Relaxed structures: InGa3TeSe3

In InGa3TeSe3, one Ga atom in 12 (next to 1 Ga and 3 Se) was replaced by Al, Si or Sn. All runs used one cell of 32 atoms, in which the atoms and the lattice relaxed.

Al substituting for Ga (next to 1 Ga and 3 Se) in InGa3TeSe3 (P3m1), 1 in 12, relaxed in PBE+D3(BJ) (VASP):
{"group": "P3m1", "cell": {"a": 7.835, "c": 16.225}, "sites": [["Al", "1a", 0, 0, 0.588], ["Ga", "1a", 0, 0, 0.4355], ["Ga", "1c", "2/3", "1/3", 0.0823], ["Ga", "3d", 0.0021, 0.5011, 0.5791], ["Ga", "3d", 0.1668, 0.3336, 0.0823], ["Ga", "3d", 0.5009, 0.0019, 0.4288], ["In", "1c", "2/3", "1/3", 0.9207], ["In", "3d", 0.1669, 0.3338, 0.9207], ["Se", "1a", 0, 0, 0.1513], ["Se", "1a", 0, 0, 0.8378], ["Se", "1b", "1/3", "2/3", 0.6492], ["Se", "3d", 0.3342, 0.1671, 0.6491], ["Se", "3d", 0.5, 0, 0.1516], ["Se", "3d", 0.5, 0.0001, 0.8375], ["Te", "1b", "1/3", "2/3", 0.3469], ["Te", "3d", 0.3297, 0.1648, 0.347]]}

Si substituting for Ga (next to 1 Ga and 3 Se) in InGa3TeSe3 (P3m1), 1 in 12, relaxed in PBE+D3(BJ) (VASP):
{"group": "P3m1", "cell": {"a": 7.859, "c": 16.101}, "sites": [["Ga", "1a", 0, 0, 0.4337], ["Ga", "1c", "2/3", "1/3", 0.0826], ["Ga", "3d", 0.0066, 0.5033, 0.43], ["Ga", "3d", 0.0122, 0.5061, 0.5816], ["Ga", "3d", 0.1668, 0.3337, 0.0826], ["In", "1c", "2/3", "1/3", 0.9197], ["In", "3d", 0.167, 0.3341, 0.9193], ["Se", "1a", 0, 0, 0.1516], ["Se", "1a", 0, 0, 0.8366], ["Se", "1b", "1/3", "2/3", 0.6574], ["Se", "3d", 0.0001, 0.5, 0.1518], ["Se", "3d", 0.32, 0.16, 0.6472], ["Se", "3d", 0.5004, 0.0008, 0.8354], ["Si", "1a", 0, 0, 0.5851], ["Te", "1b", "1/3", "2/3", 0.3415], ["Te", "3d", 0.3316, 0.1658, 0.3494]]}

Sn substituting for Ga (next to 1 Ga and 3 Se) in InGa3TeSe3 (P3m1), 1 in 12, relaxed in PBE+D3(BJ) (VASP):
{"group": "P3m1", "cell": {"a": 7.903, "c": 16.168}, "sites": [["Ga", "1a", 0, 0, 0.4142], ["Ga", "1c", "2/3", "1/3", 0.0824], ["Ga", "3d", 0.0034, 0.5017, 0.4313], ["Ga", "3d", 0.0035, 0.5017, 0.5834], ["Ga", "3d", 0.1662, 0.3324, 0.0827], ["In", "1c", "2/3", "1/3", 0.9199], ["In", "3d", 0.1662, 0.3324, 0.92], ["Se", "1a", 0, 0, 0.1518], ["Se", "1a", 0, 0, 0.8366], ["Se", "1b", "1/3", "2/3", 0.653], ["Se", "3d", 0.0003, 0.5001, 0.8377], ["Se", "3d", 0.0003, 0.5002, 0.1505], ["Se", "3d", 0.3458, 0.1729, 0.6555], ["Sn", "1a", 0, 0, 0.5802], ["Te", "1b", "1/3", "2/3", 0.3457], ["Te", "3d", 0.3438, 0.1719, 0.3443]]}
